Cubic WRu12 from first principles

The starting structure is that of MoAl12 (Im-3), with Mo replaced by W and Al replaced by Ru.

How was it computed?
The geometry is from r2SCAN (our DFT code, 500 eV cutoff) under symmetry constraints. Single-point runs followed with the hybrid HSE06 (our DFT code). Values from PBEsol (our DFT code) follow a separate relaxation.

Computing times, on virtual CPUs of a shared AMD EPYC server
Method | k-points | One run
r2SCAN (our DFT code) | 6×6×6 | 44 s on 1 CPU
r2SCAN (VASP) | 6×6×6 | not given
PBEsol (our DFT code) | 6×6×6 | 22 s on 1 CPU
r2SCAN+SOC (our DFT code) | 6×6×6 | 72 s on 2 CPUs
HSE06 (our DFT code) | 6×6×6 | 69 s on 8 CPUs
HISS (our DFT code) | 6×6×6 | 99 s on 8 CPUs
One run is the wall time to compute the 13-atom cell from scratch, at fixed geometry with those k-points, plus any analysis of its bands, orbitals and charges, which differs between methods.

HSE06 tends to make a metal's bands too wide and its moments too large, so a GGA is often nearer to measurement. The density of states is a broadened average over interpolated bands, and can be 20% or more from the value at the Fermi level itself.

Where are the atoms?
The crystal is cubic (Im-3). Its primitive cell in POSCAR format:
WRu12
1.0
3.5869 -3.5869 -3.5869
-3.5869 3.5869 -3.5869
3.5869 3.5869 3.5869
Ru W
12 1
Direct
0.1874 0.3198 0.5071
0.5071 0.1874 0.3198
0.3198 0.5071 0.1874
0.8676 0.1874 0.6802
0.6802 0.4929 0.8126
0.4929 0.8126 0.6802
0.3198 0.1324 0.8126
0.6802 0.8676 0.1874
0.1324 0.8126 0.3198
0.8126 0.3198 0.1324
0.1874 0.6802 0.8676
0.8126 0.6802 0.4929
0 0 0

What is known of its stability?
At 0 K, PBEsol finds no imaginary vibration at the zone centre. In r2SCAN it is unstable against its elements.

What does the calculation predict?
Property | Method and value
Formation energy (eV/atom) | r2SCAN gives 0.263, PBEsol gives 0.280
Volume per atom (Å³) | r2SCAN gives 14.20, PBEsol gives 14.01
Bulk modulus (GPa) | PBEsol gives 316
Density of states within 0.4 eV of E_F (states/eV per atom) | r2SCAN gives 1.08, HSE06 gives 0.88, PBEsol gives 1.11
Shear modulus (GPa) | PBEsol gives 87
Debye temperature from elasticity (K) | PBEsol gives 364

It has no band gap in r2SCAN, and the states at the Fermi level are mainly Ru d. It has none in HSE06 or HISS either.